Relaxed structures: YSc7N8

The amount of O in YSc7N8 was varied, by putting it in place of one N atom (site 2 of 5) in cells of 32 and 16 atoms. In each cell the atoms and the lattice relaxed.

YSc7N8 (P4/mmm), relaxed in r2SCAN+rVV10 (our DFT code):
{"group": "P4/mmm", "cell": {"a": 3.221, "c": 18.148}, "sites": [["N", "1c", 0.5, 0.5, 0], ["N", "1d", 0.5, 0.5, 0.5], ["N", "2g", 0, 0, 0.1227], ["N", "2g", 0, 0, 0.3672], ["N", "2h", 0.5, 0.5, 0.2459], ["Sc", "1a", 0, 0, 0], ["Sc", "2g", 0, 0, 0.2456], ["Sc", "2h", 0.5, 0.5, 0.1228], ["Sc", "2h", 0.5, 0.5, 0.3678], ["Y", "1b", 0, 0, 0.5]]}

YSc7N8 (P4/mmm), relaxed in TM (VASP):
{"group": "P4/mmm", "cell": {"a": 3.232, "c": 18.219}, "sites": [["N", "1c", 0.5, 0.5, 0], ["N", "1d", 0.5, 0.5, 0.5], ["N", "2g", 0, 0, 0.1229], ["N", "2g", 0, 0, 0.3678], ["N", "2h", 0.5, 0.5, 0.2461], ["Sc", "1a", 0, 0, 0], ["Sc", "2g", 0, 0, 0.2457], ["Sc", "2h", 0.5, 0.5, 0.1229], ["Sc", "2h", 0.5, 0.5, 0.368], ["Y", "1b", 0, 0, 0.5]]}

O substituting for N (site 2 of 5) in YSc7N8 (P4/mmm), 6.25% O, relaxed in r2SCAN (our DFT code):
32
Lattice="-3.2182 3.2182 0 -3.2182 -3.2182 0 3.2182 0 18.2289" pbc="T T T"
N -1.609 -1.609 0.028
N -1.609 1.609 0.013
Sc -1.609 -1.609 2.169
Sc -1.609 1.609 2.226
N -3.218 0 2.273
N 0 0 2.273
O -1.609 -1.609 4.469
Sc -3.218 0 4.478
Sc 0 0 4.478
N -1.609 1.609 4.474
N -3.218 0 6.643
N 0 0 6.643
Sc -1.609 1.609 6.725
Sc -1.609 -1.609 6.79
N -1.609 -1.609 8.944
N -1.609 1.609 9.015
Y -3.218 0 9.14
Y 0 0 9.14
N -3.218 0 11.527
N 0 0 11.527
Sc -1.609 -1.609 11.601
Sc -1.609 1.609 11.578
N -1.609 -1.609 13.753
Sc -3.218 0 13.783
Sc 0 0 13.783
N -1.609 1.609 13.757
Sc -1.609 -1.609 16.004
N -3.218 0 16.005
N 0 0 16.005
Sc -1.609 1.609 15.993
Sc -3.218 0 18.213
Sc 0 0 18.213

O substituting for N (site 2 of 5) in YSc7N8 (P4/mmm), 6.25% O, relaxed in PBEsol (our DFT code):
32
Lattice="-3.195 3.195 0 -3.195 -3.195 0 3.195 0 18.0971" pbc="T T T"
N -1.597 -1.597 0.027
N -1.597 1.597 0.012
Sc -1.597 -1.597 2.158
Sc -1.597 1.597 2.212
N -3.195 0 2.256
N 0 0 2.256
O -1.597 -1.597 4.44
Sc -3.195 0 4.449
Sc 0 0 4.449
N -1.597 1.597 4.444
N -3.195 0 6.602
N 0 0 6.602
Sc -1.597 -1.597 6.74
Sc -1.597 1.597 6.682
N -1.597 -1.597 8.885
N -1.597 1.597 8.949
Y -3.195 0 9.074
Y 0 0 9.074
N -3.195 0 11.44
N 0 0 11.44
Sc -1.597 -1.597 11.508
Sc -1.597 1.597 11.487
N -1.597 -1.597 13.65
Sc -3.195 0 13.68
Sc 0 0 13.68
N -1.597 1.597 13.655
Sc -1.597 -1.597 15.886
N -3.195 0 15.888
N 0 0 15.888
Sc -1.597 1.597 15.876
Sc -3.195 0 18.082
Sc 0 0 18.082

O substituting for N (site 2 of 5) in YSc7N8 (P4/mmm), 6.25% O, relaxed in r2SCAN+rVV10 (our DFT code):
32
Lattice="-3.2117 3.2117 0 -3.2117 -3.2117 0 3.2117 0 18.1871" pbc="T T T"
N -1.606 -1.606 0.028
N -1.606 1.606 0.013
Sc -1.606 -1.606 2.167
Sc -1.606 1.606 2.222
N -3.212 0 2.269
N 0 0 2.269
O -1.606 -1.606 4.461
Sc -3.212 0 4.47
Sc 0 0 4.47
N -1.606 1.606 4.466
N -3.212 0 6.631
N 0 0 6.631
Sc -1.606 1.606 6.713
Sc -1.606 -1.606 6.775
N -1.606 -1.606 8.929
N -1.606 1.606 8.997
Y -3.212 0 9.119
Y 0 0 9.119
N -3.212 0 11.497
N 0 0 11.497
Sc -1.606 1.606 11.546
Sc -1.606 -1.606 11.567
N -1.606 -1.606 13.719
Sc -3.212 0 13.749
Sc 0 0 13.749
N -1.606 1.606 13.723
Sc -1.606 -1.606 15.965
N -3.212 0 15.968
N 0 0 15.968
Sc -1.606 1.606 15.955
Sc -3.212 0 18.171
Sc 0 0 18.171

O substituting for N (site 2 of 5) in YSc7N8 (P4/mmm), 6.25% O, relaxed in TM (VASP):
32
Lattice="-3.223 3.223 0 -3.223 -3.223 0 3.223 0 18.2431" pbc="T T T"
N -1.612 -1.612 0.027
N -1.612 1.612 0.013
Sc -1.612 -1.612 2.176
Sc -1.612 1.612 2.229
N -3.223 0 2.278
N 0 0 2.278
O -1.612 -1.612 4.483
Sc -3.223 0 4.488
Sc 0 0 4.488
N -1.612 1.612 4.487
N -3.223 0 6.668
N 0 0 6.668
Sc -1.612 1.612 6.746
Sc -1.612 -1.612 6.805
N -1.612 -1.612 8.98
N -1.612 1.612 9.047
Y -3.223 0 9.148
Y 0 0 9.148
N -3.223 0 11.522
N 0 0 11.522
Sc -1.612 -1.612 11.58
Sc -1.612 1.612 11.558
N -1.612 -1.612 13.754
Sc -3.223 0 13.777
Sc 0 0 13.777
N -1.612 1.612 13.759
Sc -1.612 -1.612 16.007
N -3.223 0 16.013
N 0 0 16.013
Sc -1.612 1.612 15.996
Sc -3.223 0 18.227
Sc 0 0 18.227

O substituting for N (site 2 of 5) in YSc7N8 (P4/mmm), 6.25% O, relaxed in HSE06 (our DFT code):
32
Lattice="-3.2127 3.2127 0 -3.2127 -3.2127 0 3.2127 0 18.1642" pbc="T T T"
N -1.606 -1.606 0.028
N -1.606 1.606 0.013
Sc -1.606 -1.606 2.168
Sc -1.606 1.606 2.224
N -3.213 0 2.266
N 0 0 2.266
O -1.606 -1.606 4.453
Sc -3.213 0 4.461
Sc 0 0 4.461
N -1.606 1.606 4.463
N -3.213 0 6.623
N 0 0 6.623
Sc -1.606 1.606 6.693
Sc -1.606 -1.606 6.765
N -1.606 -1.606 8.923
N -1.606 1.606 9.018
Y -3.213 0 9.1
Y 0 0 9.1
Sc -1.606 -1.606 11.546
N -3.213 0 11.486
N 0 0 11.486
Sc -1.606 1.606 11.517
N -1.606 -1.606 13.701
Sc -3.213 0 13.727
Sc 0 0 13.727
N -1.606 1.606 13.707
Sc -1.606 -1.606 15.945
N -3.213 0 15.948
N 0 0 15.948
Sc -1.606 1.606 15.935
Sc -3.213 0 18.152
Sc 0 0 18.152

O substituting for N (site 2 of 5) in YSc7N8 (P4/mmm), 12.5% O, relaxed in r2SCAN (our DFT code):
16
Lattice="3.218 0 0 0 3.218 0 0 0 18.2064" pbc="T T T"
N 1.609 1.609 0.032
Sc 1.609 1.609 2.174
N 0 0 2.296
Sc 0 0 4.465
O 1.609 1.609 4.47
N 0 0 6.613
Sc 1.609 1.609 6.77
N 1.609 1.609 8.94
Y 0 0 9.134
N 0 0 11.507
Sc 1.609 1.609 11.585
N 1.609 1.609 13.739
Sc 0 0 13.772
N 0 0 15.99
Sc 1.609 1.609 15.98
Sc 0 0 18.185

O substituting for N (site 2 of 5) in YSc7N8 (P4/mmm), 12.5% O, relaxed in PBEsol (our DFT code):
16
Lattice="3.1943 0 0 0 3.1943 0 0 0 18.0789" pbc="T T T"
N 1.597 1.597 0.03
Sc 1.597 1.597 2.16
N 0 0 2.279
Sc 0 0 4.437
O 1.597 1.597 4.441
N 0 0 6.574
Sc 1.597 1.597 6.727
N 1.597 1.597 8.881
Y 0 0 9.071
N 0 0 11.424
Sc 1.597 1.597 11.497
N 1.597 1.597 13.641
Sc 0 0 13.672
N 0 0 15.876
Sc 1.597 1.597 15.865
Sc 0 0 18.057

O substituting for N (site 2 of 5) in YSc7N8 (P4/mmm), 12.5% O, relaxed in r2SCAN+rVV10 (our DFT code):
16
Lattice="3.2116 0 0 0 3.2116 0 0 0 18.1601" pbc="T T T"
N 1.606 1.606 0.031
Sc 1.606 1.606 2.172
N 0 0 2.291
Sc 0 0 4.456
O 1.606 1.606 4.461
N 0 0 6.601
Sc 1.606 1.606 6.754
N 1.606 1.606 8.924
Y 0 0 9.11
N 0 0 11.475
Sc 1.606 1.606 11.546
Sc 0 0 13.733
N 1.606 1.606 13.701
N 0 0 15.948
Sc 1.606 1.606 15.937
Sc 0 0 18.139

O substituting for N (site 2 of 5) in YSc7N8 (P4/mmm), 12.5% O, relaxed in TM (VASP):
16
Lattice="3.2246 0 0 0 3.2246 0 0 0 18.2161" pbc="T T T"
N 1.612 1.612 0.025
Sc 1.612 1.612 2.175
N 0 0 2.296
Sc 0 0 4.48
O 1.612 1.612 4.485
N 0 0 6.643
Sc 1.612 1.612 6.793
N 1.612 1.612 8.983
Y 0 0 9.141
N 0 0 11.502
Sc 1.612 1.612 11.559
N 1.612 1.612 13.736
Sc 0 0 13.758
N 0 0 15.99
Sc 1.612 1.612 15.973
Sc 0 0 18.189
